Relaxed structures: Zr2PtS6

One point defect at a time was put into Zr2PtS6: Pt-on-Zr antisite; Pt vacancy; Zr-on-Pt antisite. The perfect cell has 36 atoms. Its lattice was held, and the atoms relaxed.

A neutral Pt-on-Zr antisite in Zr2PtS6 (P-3m1), 36-atom cell, relaxed in r2SCAN+D3(BJ):
{"group": "P3m1", "cell": {"a": 7.244, "c": 16.847}, "sites": [["Pt", "1a", 0, 0, 0.0012], ["Pt", "1a", 0, 0, 0.3247], ["Pt", "3d", 0.5001, 0.0002, 0.0013], ["S", "1b", "1/3", "2/3", 0.0722], ["S", "1b", "1/3", "2/3", 0.4117], ["S", "1b", "1/3", "2/3", 0.7603], ["S", "1c", "2/3", "1/3", 0.2391], ["S", "1c", "2/3", "1/3", 0.5855], ["S", "1c", "2/3", "1/3", 0.9308], ["S", "3d", 0.1586, 0.3171, 0.2407], ["S", "3d", 0.1664, 0.3329, 0.587], ["S", "3d", 0.1666, 0.3332, 0.9307], ["S", "3d", 0.3156, 0.1578, 0.4096], ["S", "3d", 0.3336, 0.1668, 0.0716], ["S", "3d", 0.3343, 0.1671, 0.7605], ["Zr", "1a", 0, 0, 0.6741], ["Zr", "3d", 0.0003, 0.5002, 0.6733], ["Zr", "3d", 0.5001, 0.0002, 0.3256]]}

A neutral Pt-on-Zr antisite in Zr2PtS6 (P-3m1), 36-atom cell, relaxed in rVV10:
{"group": "P3m1", "cell": {"a": 7.336, "c": 16.8}, "sites": [["Pt", "1a", 0, 0, 0.0015], ["Pt", "1a", 0, 0, 0.3242], ["Pt", "3d", 0.5001, 0.0002, 0.0017], ["S", "1b", "1/3", "2/3", 0.0748], ["S", "1b", "1/3", "2/3", 0.4129], ["S", "1b", "1/3", "2/3", 0.7611], ["S", "1c", "2/3", "1/3", 0.238], ["S", "1c", "2/3", "1/3", 0.584], ["S", "1c", "2/3", "1/3", 0.9291], ["S", "3d", 0.1603, 0.3206, 0.2388], ["S", "3d", 0.1664, 0.3327, 0.5858], ["S", "3d", 0.1666, 0.3332, 0.9288], ["S", "3d", 0.3183, 0.1591, 0.411], ["S", "3d", 0.3335, 0.1667, 0.0741], ["S", "3d", 0.3344, 0.1672, 0.7613], ["Zr", "1a", 0, 0, 0.6739], ["Zr", "3d", 0.0004, 0.5002, 0.673], ["Zr", "3d", 0.5002, 0.0003, 0.3257]]}

A neutral Pt-on-Zr antisite in Zr2PtS6 (P-3m1), 36-atom cell, relaxed in r2SCAN+rVV10:
{"group": "P3m1", "cell": {"a": 7.255, "c": 16.896}, "sites": [["Pt", "1a", 0, 0, 0.0012], ["Pt", "1a", 0, 0, 0.3246], ["Pt", "3d", 0.5001, 0.0002, 0.0013], ["S", "1b", "1/3", "2/3", 0.072], ["S", "1b", "1/3", "2/3", 0.4115], ["S", "1b", "1/3", "2/3", 0.7602], ["S", "1c", "2/3", "1/3", 0.2393], ["S", "1c", "2/3", "1/3", 0.5857], ["S", "1c", "2/3", "1/3", 0.931], ["S", "3d", 0.1585, 0.317, 0.2409], ["S", "3d", 0.1664, 0.3329, 0.5872], ["S", "3d", 0.1666, 0.3332, 0.9309], ["S", "3d", 0.3154, 0.1577, 0.4093], ["S", "3d", 0.3336, 0.1668, 0.0714], ["S", "3d", 0.3342, 0.1671, 0.7604], ["Zr", "1a", 0, 0, 0.6741], ["Zr", "3d", 0.0003, 0.5002, 0.6733], ["Zr", "3d", 0.5001, 0.0002, 0.3255]]}

A neutral Pt vacancy in Zr2PtS6 (P-3m1), 36-atom cell, relaxed in r2SCAN+D3(BJ):
{"group": "C2", "cell": {"a": 12.547, "b": 7.244, "c": 16.847, "beta": 90.0}, "sites": [["Pt", "2b", 0, 0.4885, 0.5], ["Pt", "4c", 0.232, 0.1901, 0.4953], ["S", "4c", 0.0789, 0.2605, 0.4203], ["S", "4c", 0.0796, 0.7613, 0.7384], ["S", "4c", 0.0796, 0.2613, 0.7398], ["S", "4c", 0.0867, 0.7621, 0.087], ["S", "4c", 0.0871, 0.2619, 0.0873], ["S", "4c", 0.1031, 0.7514, 0.4381], ["S", "4c", 0.1405, 0.9192, 0.5384], ["S", "4c", 0.1631, 0.0118, 0.9129], ["S", "4c", 0.1631, 0.5128, 0.9128], ["S", "4c", 0.1636, 0.4533, 0.5707], ["S", "4c", 0.1702, 0.0126, 0.2609], ["S", "4c", 0.1704, 0.5126, 0.2609], ["Zr", "4c", 0.0036, 0.0119, 0.1739], ["Zr", "4c", 0.0036, 0.5121, 0.1736], ["Zr", "4c", 0.2464, 0.7627, 0.8258], ["Zr", "4c", 0.2466, 0.2622, 0.8261]]}

A neutral Pt vacancy in Zr2PtS6 (P-3m1), 36-atom cell, relaxed in rVV10:
{"group": "C2", "cell": {"a": 12.706, "b": 7.336, "c": 16.8, "beta": 90.0}, "sites": [["Pt", "2b", 0, 0.4838, 0.5], ["Pt", "4c", 0.232, 0.1868, 0.4953], ["S", "4c", 0.0788, 0.2551, 0.4182], ["S", "4c", 0.0796, 0.2629, 0.7391], ["S", "4c", 0.0798, 0.7631, 0.7375], ["S", "4c", 0.0867, 0.7638, 0.0859], ["S", "4c", 0.0869, 0.2637, 0.0861], ["S", "4c", 0.1025, 0.7479, 0.4363], ["S", "4c", 0.1393, 0.9164, 0.5393], ["S", "4c", 0.1633, 0.0136, 0.914], ["S", "4c", 0.1633, 0.5144, 0.9139], ["S", "4c", 0.1636, 0.4505, 0.5729], ["S", "4c", 0.1699, 0.0143, 0.2617], ["S", "4c", 0.1701, 0.514, 0.2619], ["Zr", "4c", 0.0034, 0.0135, 0.1736], ["Zr", "4c", 0.0034, 0.5139, 0.1733], ["Zr", "4c", 0.2465, 0.7645, 0.826], ["Zr", "4c", 0.2468, 0.2638, 0.826]]}

A neutral Pt vacancy in Zr2PtS6 (P-3m1), 36-atom cell, relaxed in r2SCAN+rVV10:
{"group": "C2", "cell": {"a": 12.565, "b": 7.255, "c": 16.896, "beta": 90.0}, "sites": [["Pt", "2a", 0, 0.5093, 0], ["Pt", "4c", 0.232, 0.8078, 0.0046], ["S", "4c", 0.079, 0.7371, 0.0795], ["S", "4c", 0.0795, 0.2374, 0.7614], ["S", "4c", 0.0796, 0.7373, 0.76], ["S", "4c", 0.0868, 0.2365, 0.4128], ["S", "4c", 0.0871, 0.7367, 0.4125], ["S", "4c", 0.1032, 0.2469, 0.0618], ["S", "4c", 0.1408, 0.0788, 0.9616], ["S", "4c", 0.163, 0.9868, 0.5873], ["S", "4c", 0.163, 0.4859, 0.5874], ["S", "4c", 0.1636, 0.5446, 0.9294], ["S", "4c", 0.1702, 0.986, 0.2393], ["S", "4c", 0.1705, 0.4861, 0.2393], ["Zr", "4c", 0.0036, 0.9867, 0.3261], ["Zr", "4c", 0.0037, 0.4866, 0.3264], ["Zr", "4c", 0.2464, 0.2359, 0.6742], ["Zr", "4c", 0.2465, 0.7364, 0.6739]]}

A neutral Zr-on-Pt antisite in Zr2PtS6 (P-3m1), 36-atom cell, relaxed in r2SCAN+D3(BJ):
36
Lattice="3.6219 -6.2734 0 3.6219 6.2734 0 0 0 16.8472" pbc="T T T"
Pt 3.617 0.058 0.012
Zr 3.617 6.052 0
S 3.617 -4.052 1.225
S 3.617 2.148 1.187
S 1.943 -1.064 1.362
S 5.29 -1.064 1.362
S 3.617 -2.103 4.113
S 1.811 1.05 4.065
S 5.422 1.05 4.065
S 3.617 4.171 4.071
Zr 3.617 -0.007 5.538
Zr 7.239 -0.002 5.516
Zr 5.426 -3.139 5.552
Zr 5.429 3.135 5.552
S 3.617 -4.199 6.998
S 1.796 -1.04 6.994
S 5.437 -1.04 6.994
S 3.617 2.083 7.007
S 3.617 -2.111 9.836
S 1.793 1.027 9.846
S 5.441 1.027 9.846
S 3.617 4.18 9.851
Zr 3.617 -0.014 11.286
Zr 1.809 3.12 11.301
Zr 5.425 3.12 11.301
Zr 3.617 6.26 11.327
S 3.617 2.066 12.729
S 3.617 -4.188 12.781
S 1.816 -1.061 12.774
S 5.418 -1.061 12.774
S 3.617 4.034 15.42
S 1.885 1.15 15.587
S 5.348 1.15 15.587
S 3.617 -2.032 15.66
Pt 1.805 -3.079 16.841
Pt 5.428 -3.079 16.841

A neutral Zr-on-Pt antisite in Zr2PtS6 (P-3m1), 36-atom cell, relaxed in rVV10:
36
Lattice="3.6678 -6.3528 0 3.6678 6.3528 0 0 0 16.7996" pbc="T T T"
Pt 3.663 0.063 0.009
Zr 3.663 6.112 0.001
S 3.663 -4.117 1.248
S 3.663 2.177 1.217
S 1.955 -1.066 1.391
S 5.37 -1.066 1.391
S 1.834 1.065 4.032
S 5.491 1.065 4.032
S 3.663 4.222 4.04
S 3.663 -2.132 4.086
Zr 5.495 -3.178 5.535
Zr 3.663 -0.007 5.518
Zr 7.33 -0.002 5.496
Zr 5.498 3.175 5.535
S 3.663 -4.254 6.992
S 1.819 -1.052 6.986
S 5.507 -1.052 6.986
S 3.663 2.108 7.001
S 3.663 -2.14 9.795
S 1.813 1.039 9.806
S 5.512 1.039 9.806
S 3.663 4.233 9.813
Zr 3.663 -0.015 11.253
Zr 1.832 3.158 11.273
Zr 5.493 3.158 11.273
Zr 3.663 6.338 11.301
S 3.663 2.088 12.709
S 3.663 -4.241 12.768
S 1.84 -1.075 12.759
S 5.485 -1.075 12.759
S 3.663 4.1 15.337
S 1.894 1.159 15.515
S 5.432 1.159 15.515
S 3.663 -2.055 15.581
Pt 1.828 -3.115 16.794
Pt 5.497 -3.115 16.794

A neutral Zr-on-Pt antisite in Zr2PtS6 (P-3m1), 36-atom cell, relaxed in r2SCAN+rVV10:
36
Lattice="3.6273 -6.2827 0 3.6273 6.2827 0 0 0 16.8958" pbc="T T T"
Pt 3.622 0.058 0.012
Zr 3.622 6.06 -0.001
S 3.622 -4.057 1.226
S 3.622 2.151 1.187
S 1.946 -1.066 1.362
S 5.298 -1.066 1.362
S 3.622 -2.106 4.128
S 1.814 1.052 4.08
S 5.43 1.052 4.08
S 3.622 4.177 4.086
Zr 7.249 -0.003 5.533
Zr 5.434 -3.143 5.568
Zr 3.622 -0.007 5.554
Zr 5.438 3.139 5.568
S 3.622 -4.205 7.015
S 1.799 -1.042 7.011
S 5.445 -1.042 7.011
S 3.622 2.086 7.024
S 3.622 -2.114 9.868
S 1.795 1.029 9.878
S 5.449 1.029 9.878
S 3.622 4.186 9.883
Zr 3.622 -0.013 11.318
Zr 1.811 3.125 11.334
Zr 5.433 3.125 11.334
Zr 3.622 6.269 11.36
S 3.622 -4.194 12.814
S 1.818 -1.062 12.808
S 5.426 -1.062 12.808
S 3.622 2.07 12.763
S 3.622 4.039 15.467
S 1.889 1.152 15.635
S 5.355 1.152 15.635
S 3.622 -2.036 15.709
Pt 1.808 -3.084 16.89
Pt 5.436 -3.084 16.89
